YbLuO2Cl2 (P2/m)

This crystal was modelled from YbOCl (R-3m) by replacing 50% of the Yb by Lu in an ordered pattern.

How was it computed?
VASP relaxed the cell in rev-vdW-DF2, with PBE PAW potentials (O, Cl, Yb_3, Lu), a 520 eV cutoff, Gaussian smearing of 0.02 eV. That geometry also served for the hybrid HSE06+D3(BJ) (VASP). A copy was also relaxed with r2SCAN+D3(BJ) (VASP).

Computing times, on virtual CPUs of a shared Intel Xeon server
Method | k-points | One run
rev-vdW-DF2 (VASP) | 7×4×3 | 3.1 min on 6 CPUs
r2SCAN+D3(BJ) (VASP) | 7×4×3 | 2.7 min on 6 CPUs
r2SCAN-L (VASP) | 7×4×3 | 4.9 min on 2 CPUs
B3LYP (VASP) | 4×2×2 | 6.1 min on 16 CPUs
HSE06+D3(BJ) (VASP) | 4×2×2 | 8.2 min on 16 CPUs
One run is the wall time to compute the 12-atom cell from scratch, at fixed geometry with those k-points, plus any analysis of its bands, orbitals and charges, which differs between methods.

rev-vdW-DF2: The 4f electrons are frozen in the core as in Yb3+, so there are no 4f levels or moments. HSE06+D3(BJ): The 4f electrons are frozen in the core as in Yb3+, so there are no 4f levels or moments. r2SCAN+D3(BJ): The 4f electrons are frozen in the core as in Yb3+, so there are no 4f levels or moments. rev-vdW-DF2 (VASP): The Yb_3 pseudopotential probably shares the error of its neighbour Lu_3, which makes bonds to O and F up to about 1% shorter than in all-electron runs with the same functional, and volumes up to 4% smaller. r2SCAN+D3(BJ) (VASP): The Yb_3 pseudopotential probably shares the error of its neighbour Lu_3, which makes bonds to O and F up to about 1% shorter than in all-electron runs with the same functional, and volumes up to 4% smaller.

Where are the atoms?
The crystal is monoclinic, P2/m (No. 10), with a = 6.409 Å, b = 3.700 Å, c = 9.465 Å, β = 103.1°. Its sites are O 2m (0.198, 0, 0.591), 2n (0.304, 1/2, 0.410); Cl 2n (0.113, 1/2, 0.839), 2m (0.387, 0, 0.162); Lu 2m (0.116, 0, 0.347); Yb 2n (0.616, 1/2, 0.348).

What does the calculation predict?
Property | Method and value
Band gap (eV) | rev-vdW-DF2 gives 4.45, HSE06+D3(BJ) gives 6.05, r2SCAN+D3(BJ) gives 5.01
Formation energy (eV/atom) | rev-vdW-DF2 gives −3.329, r2SCAN+D3(BJ) gives −3.525
Volume per atom (Å³) | rev-vdW-DF2 gives 18.22, r2SCAN+D3(BJ) gives 18.08
Harmonic-mean electron mass (m_e) | r2SCAN+D3(BJ) gives 1.299

In rev-vdW-DF2 the gap is indirect; the valence edge is mainly O p and Cl p; the conduction edge is mainly Yb d and Lu d.